In8TeSeS2 (Cm)

This crystal was modelled from In2Te (C2/m) by making a 2 + 2 superlattice of Te and S (001) planes, then replacing 50% of the Te by Se in an ordered pattern.

Method
VASP relaxed the cell in r2SCAN, with PBE PAW potentials (S, Se, In_d, Te), a 450 eV cutoff, Gaussian smearing of 0.1 eV. That geometry also served for the hybrid HSE06 (VASP). A copy was also relaxed with PBEsol (GPAW).

Computing times, on virtual CPUs of a shared Intel Xeon server
Method | k-points | One run
r2SCAN (VASP) | 8×8×3 | not given
r2SCAN (GPAW) | 8×8×3 | 14 min on 8 CPUs
PBEsol (GPAW) | 8×8×3 | 4.2 min on 8 CPUs
MS-B86bl (VASP) | 8×8×3 | not given
HSE06 (VASP) | 8×8×4 | not given
One run is the wall time to compute the 12-atom cell from scratch, at fixed geometry with those k-points, plus any analysis of its bands, orbitals and charges, which differs between methods. HSE06 (VASP) takes its exact exchange from every second k-point along each axis.

The formation energy's elemental references include the S8 molecule. HSE06 tends to make a metal's bands too wide and its moments too large, so a GGA is often nearer to measurement. The density of states is a broadened average over interpolated bands, and can be 20% or more from the value at the Fermi level itself.

Properties
Property | Method and value
Formation energy (eV/atom) | r2SCAN gives −0.356, PBEsol gives −0.257
Volume per atom (Å³) | r2SCAN gives 27.11, PBEsol gives 25.68
Density of states within 0.4 eV of E_F (states/eV per atom) | r2SCAN gives 0.26, HSE06 gives 0.22, PBEsol gives 0.31

It has no band gap in r2SCAN, and the states at the Fermi level are mainly In p and In s. It has none in HSE06 either. Local-orbital BLYP in the program SIESTA has no result, as its relaxation didn't settle in 14 steps.

Stability
At 0 K, the machine-learned potential PET-OMAD-S finds no imaginary vibration in a supercell of 48 atoms.

Structure
The crystal is monoclinic (Cm). Its primitive cell in extended XYZ format, in Å:
12
Lattice="1.3174 -3.9233 0 -6.6953 -0.0653 0.0413 -0.1185 -0.0398 -12.3415" pbc="T T T"
In -5.24 -3.942 -10.776
In -5.211 -3.932 -4.648
In -0.36 -0.121 -7.752
In -0.068 -0.023 -1.645
In -4.073 -1.368 -7.636
In -4.101 -1.377 -1.097
In -1.509 -2.69 -10.594
In -1.411 -2.657 -4.761
S -4.005 -1.345 -10.758
S -1.577 -2.712 -7.778
Se -3.943 -1.324 -4.746
Te -1.482 -2.68 -1.611